Magnetic moments of TbFe5Al7 (Imm2)

The starting structure is Materials Project mp-1217593.

Method
VASP relaxed the atoms and the lattice in PBE, with PBE PAW potentials (Al, Fe_pv, Tb_3), a 520 eV cutoff, Gaussian smearing of 0.1 eV and 6×6×6 k-points along the computed cell's own vectors. The spins are collinear and spin–orbit coupling is left out, so no moment has an orbital part. An atom's moment is the part within a sphere round it, so the atoms' moments needn't add up to the cell's. In a test, such moments on V to Ni lay typically 0.2 to 0.4 μB from measured ordered moments. In a test, a search of spin orders like the one below ended with antiparallel spins for three in four known antiferromagnets, and with parallel ones for seven in eight ferromagnets.

Computing times, on virtual CPUs of a shared Intel Xeon server
Method | k-points | Work | Runs | Total CPU time
PBE (VASP) | 6×6×6 | 1 cell of 13 atoms, relaxed | 6 | 11 h
A total includes any relaxation, mostly from another method's geometry, and further runs for band edges, spin states, other properties or references, whose cells and meshes can differ.

The 4f electrons of Tb are frozen in the core, as in Tb³⁺, so no computed moment includes theirs. By Hund's rules the free ion has 9 μB, from spin and orbit together, and a crystal's field can lower that. The PBE formation energy is against the pure elements, each relaxed by the same method, and has no fitted corrections. In a test on known compounds, such values lay typically 0.05 eV per atom from measured enthalpies, and over 0.18 in one case of ten. It doesn't show whether the crystal is stable against other compounds.

Structure
The crystal is orthorhombic, Imm2 (No. 44), with a = 5.014 Å, b = 8.664 Å, c = 8.656 Å. These and the sites are of the conventional cell, and the computed one has 13 atoms.

Element | Site | Position | Spin moment in PBE, without the 4f electrons of Tb (μB)
Al | 2a | 0, 0, 0.3403 | −0.02
Al | 2a | 0, 0, 0.6597 | −0.02
Al | 4d | 0, 0.3426, 0.0083 | −0.02
Al | 2b | 1/2, 0, 0.2269 | −0.02
Al | 4d | 0, 0.2893, 0.4957 | −0.03
Fe | 8e | 0.2517, 0.2501, 0.2515 | 1.70
Fe | 2b | 0, 1/2, 0.2645 | 2.21
Tb | 2a | 0, 0, 0.9947 | −0.16

Results
Net spin moment of the 13-atom cell, without the 4f electrons of Tb: PBE gives 8.42 μB
Formation energy: PBE gives −0.394 eV/atom
Volume: PBE gives 14.46 Å³ per atom

In PBE the state given has parallel spins, and no gap or one of under 0.1 eV. Its spins started with sizes of 3 μB on Fe. The crystal was first relaxed from a start with parallel spins, and two other patterns of signs were then tried at that geometry. The first state is the one given. The nearest other had antiparallel spins that cancel, and lay 2 meV per atom of Fe above it. So small a difference leaves the true order open. The relaxation kept the symmetry of the atoms and their starting spins. Any distortions of under 0.02 Å were then averaged out.